Relaxed structures: Ca3Ga3Si2TaO14

In Ca3Ga3Si2TaO14, one O atom in 28 (next to 1 Ga and 1 Ta) was replaced by F, S or Se. All runs used one cell of 46 atoms, in which the atoms and the lattice relaxed.

Ca3Ga3Si2TaO14 (P321), relaxed in r2SCAN+SOC:
{"group": "P321", "cell": {"a": 8.104, "c": 4.978}, "sites": [["Ca", "3e", 0, 0.4234, 0], ["Ga", "3f", 0, 0.7449, 0.5], ["O", "2d", "1/3", "2/3", 0.2303], ["O", "6g", 0.0846, 0.2251, 0.2361], ["O", "6g", 0.1554, 0.679, 0.6902], ["Si", "2d", "1/3", "2/3", 0.5511], ["Ta", "1a", 0, 0, 0]]}

F substituting for O (next to 1 Ga and 1 Ta) in Ca3Ga3Si2TaO14 (P321), 1 in 28, relaxed in r2SCAN:
46
Lattice="8.1096 0.0122 -0.0144 -4.0443 6.9629 0.0017 -0.0168 -0.0089 10.1072" pbc="T T T"
Ca 3.444 0.076 0.001
Ca 2.118 4.12 0.041
F -0.208 1.737 1.099
O 0.054 4.777 1.164
O 2.818 6.071 1.211
O -2.63 6.72 1.416
O 2.618 2.325 1.546
O 4.807 3.749 1.508
O 4.933 1.158 1.565
Si 4.118 2.433 2.228
Ga 1.189 1.625 2.543
Ga -2.977 5.265 2.532
Ga 6.038 0.031 2.568
Si 0.059 4.642 2.759
O 0.74 3.282 3.372
O -1.435 4.75 3.456
O 0.875 5.87 3.509
O 6.968 1.04 3.773
O 4.134 2.479 3.823
O 3.883 5.431 3.847
O 1.569 0.627 4.042
Ca 6.381 2.957 5.001
Ca 2.464 3.931 4.96
Ta 0.006 0.007 5.083
Ca -0.639 6.702 5.133
O 2.813 5.913 6.217
O -0.314 1.554 6.277
O -0.135 4.62 6.25
O -2.609 6.38 6.343
O 4.789 0.974 6.564
O 4.739 3.565 6.613
O 2.515 2.268 6.669
Si 4.03 2.24 7.291
Ga 1.962 6.894 7.518
Ga 0.984 1.736 7.577
Ga 5.016 5.134 7.553
Si -0.09 4.609 7.85
O 0.575 3.277 8.545
O 0.772 5.844 8.524
O -1.573 4.701 8.562
O 6.836 0.888 8.87
O 4.124 2.189 8.89
O 3.794 5.307 8.934
O 1.452 0.605 8.966
Ca 6.184 2.862 9.936
Ta 4.035 6.872 10.031

F substituting for O (next to 1 Ga and 1 Ta) in Ca3Ga3Si2TaO14 (P321), 1 in 28, relaxed in PBEsol:
46
Lattice="8.085 0.0102 -0.0291 -4.0338 6.9658 0.0162 -0.0351 0.0015 10.1051" pbc="T T T"
Ca 3.439 0.073 -0.004
Ca 2.072 4.146 0.073
F -0.237 1.745 1.047
O 0.067 4.819 1.175
O 2.795 6.089 1.208
O -2.63 6.712 1.394
O 2.577 2.342 1.54
O 4.774 3.764 1.484
O 4.903 1.169 1.551
Si 4.084 2.449 2.225
Ga -2.991 5.278 2.543
Ga 6.027 0.056 2.567
Ga 1.136 1.647 2.561
Si 0.058 4.678 2.776
O 0.75 3.321 3.407
O -1.447 4.762 3.476
O 0.859 5.919 3.54
O 6.993 1.088 3.736
O 4.124 2.514 3.826
O 3.825 5.454 3.84
O 1.568 0.612 4.041
Ca -1.712 2.958 5.018
Ca 2.481 3.93 4.962
Ta 0.007 0.014 5.085
Ca -0.656 6.688 5.148
O -0.161 4.617 6.245
O -0.353 1.545 6.286
O 2.848 5.875 6.257
O -2.594 6.408 6.36
O 4.769 0.953 6.523
O 2.495 2.268 6.64
O 4.73 3.554 6.588
Si 4.014 2.222 7.269
Ga 4.968 5.138 7.533
Ga 1.95 6.89 7.511
Ga 0.974 1.729 7.572
Si -0.109 4.603 7.852
O 0.754 5.85 8.536
O 0.585 3.277 8.551
O -1.595 4.682 8.577
O 6.8 0.896 8.861
O 4.11 2.15 8.874
O 1.44 0.581 8.957
O 3.785 5.29 8.974
Ca 6.096 2.854 9.916
Ta 3.999 6.873 10.02

S substituting for O (next to 1 Ga and 1 Ta) in Ca3Ga3Si2TaO14 (P321), 1 in 28, relaxed in r2SCAN:
46
Lattice="8.2508 0.0763 0.1211 -4.0592 7.0015 0.0616 0.1492 0.173 10.0816" pbc="T T T"
Ca 3.473 0.048 0.095
Ca 2.028 4.222 0.176
S -0.289 1.95 1.182
O -2.577 6.426 1.22
O 0.245 5.095 1.371
O 2.94 6.106 1.399
O 4.931 1.192 1.683
O 2.735 2.507 1.689
O 5.012 3.771 1.794
Si 4.211 2.486 2.419
Ga 6.233 0.216 2.618
Ga -2.887 5.255 2.596
Ga 1.261 2.017 2.697
Si 0.193 4.927 2.955
O 0.862 3.572 3.632
O -1.335 4.939 3.571
O 1.029 6.128 3.706
O 1.593 0.728 3.928
O 4.146 2.447 4.01
O 7.014 1.095 4.069
O 4.122 5.58 4.051
Ca 3.56 0.155 5.111
Ca -1.545 3.081 5.078
Ta -3.966 7.087 5.103
Ca 2.525 4.234 5.16
O -0.08 1.68 6.239
O 0.157 4.863 6.247
O -2.472 6.472 6.286
O 3.094 6.122 6.465
O 5.095 1.176 6.62
O 2.752 2.306 6.6
O 4.945 3.753 6.75
Si 4.225 2.384 7.312
Ga 1.197 1.889 7.548
Ga 5.307 5.334 7.67
Ga 2.14 7.091 7.693
Si 0.128 4.774 7.84
O 0.925 3.479 8.45
O -1.392 4.73 8.472
O 0.909 6.022 8.613
O 1.591 0.649 8.84
O 4.2 2.263 8.908
O 7.039 0.994 8.989
O 4.145 5.427 9.126
Ca 6.081 3.043 9.919
Ta 4.339 7.054 10.18

Se substituting for O (next to 1 Ga and 1 Ta) in Ca3Ga3Si2TaO14 (P321), 1 in 28, relaxed in r2SCAN:
46
Lattice="8.2977 0.1163 0.1331 -4.048 7.0116 0.1284 0.1643 0.2762 10.1098" pbc="T T T"
Ca 3.475 0.075 0.13
Ca 2.009 4.259 0.252
Se -0.19 2.108 1.083
O -2.569 6.432 1.282
O 0.282 5.207 1.478
O 2.998 6.168 1.475
O 5.008 1.256 1.66
O 2.824 2.58 1.803
O 5.091 3.836 1.863
Si 4.318 2.529 2.467
Ga 6.243 0.223 2.624
Ga -2.876 5.276 2.677
Ga 1.321 2.107 2.779
Si 0.207 4.98 3.057
O -1.327 4.906 3.647
O 0.962 3.665 3.707
O 1.026 6.208 3.8
O 1.638 0.77 3.957
O 7.08 1.107 4.033
O 4.375 2.416 4.056
O 4.198 5.645 4.17
Ca 3.599 0.235 5.176
Ca 6.455 3.04 5.152
Ta -3.923 7.145 5.18
Ca 2.434 4.461 5.326
O -0.073 1.762 6.204
O 0.33 5.175 6.34
O -2.443 6.522 6.351
O 2.773 2.357 6.594
O 3.171 6.276 6.594
O 5.155 1.313 6.668
O 4.918 3.867 6.835
Si 4.215 2.48 7.359
Ga 1.193 1.979 7.538
Ga 5.373 5.434 7.744
Ga 2.173 7.204 7.818
Si 0.196 4.912 7.903
O 1.048 3.61 8.405
O -1.341 4.756 8.469
O 1.583 0.708 8.81
O 0.94 6.138 8.763
O 7.079 1.094 9.036
O 4.172 2.332 8.951
O 4.258 5.509 9.244
Ca 6.021 3.18 9.951
Ta 4.419 7.167 10.264

Se substituting for O (next to 1 Ga and 1 Ta) in Ca3Ga3Si2TaO14 (P321), 1 in 28, relaxed in r2SCAN+SOC:
46
Lattice="8.295 0.1168 0.1327 -4.0463 7.0098 0.1271 0.1638 0.2738 10.1125" pbc="T T T"
Ca 3.474 0.076 0.131
Ca 2.01 4.257 0.25
Se -0.186 2.109 1.082
O -2.568 6.431 1.282
O 0.283 5.205 1.477
O 3.001 6.168 1.475
O 5.007 1.257 1.662
O 2.823 2.578 1.804
O 5.089 3.836 1.863
Si 4.317 2.53 2.469
Ga 6.24 0.222 2.626
Ga -2.874 5.275 2.677
Ga 1.32 2.107 2.78
Si 0.207 4.979 3.055
O -1.326 4.904 3.647
O 0.96 3.664 3.707
O 1.026 6.205 3.801
O 1.635 0.769 3.957
O 7.081 1.108 4.031
O 4.372 2.418 4.057
O 4.197 5.644 4.169
Ca 3.597 0.234 5.178
Ca 6.455 3.04 5.154
Ta -3.922 7.142 5.181
Ca 2.437 4.457 5.326
O -0.072 1.76 6.206
O 0.328 5.171 6.338
O -2.444 6.517 6.351
O 2.772 2.353 6.593
O 3.169 6.274 6.594
O 5.154 1.313 6.67
O 4.912 3.865 6.835
Si 4.212 2.477 7.362
Ga 1.193 1.977 7.539
Ga 5.372 5.43 7.745
Ga 2.171 7.2 7.817
Si 0.195 4.908 7.901
O 1.05 3.608 8.405
O -1.34 4.75 8.469
O 1.582 0.704 8.81
O 0.938 6.133 8.763
O 7.076 1.09 9.036
O 4.169 2.331 8.953
O 4.257 5.507 9.246
Ca 6.018 3.177 9.954
Ta 4.418 7.165 10.265
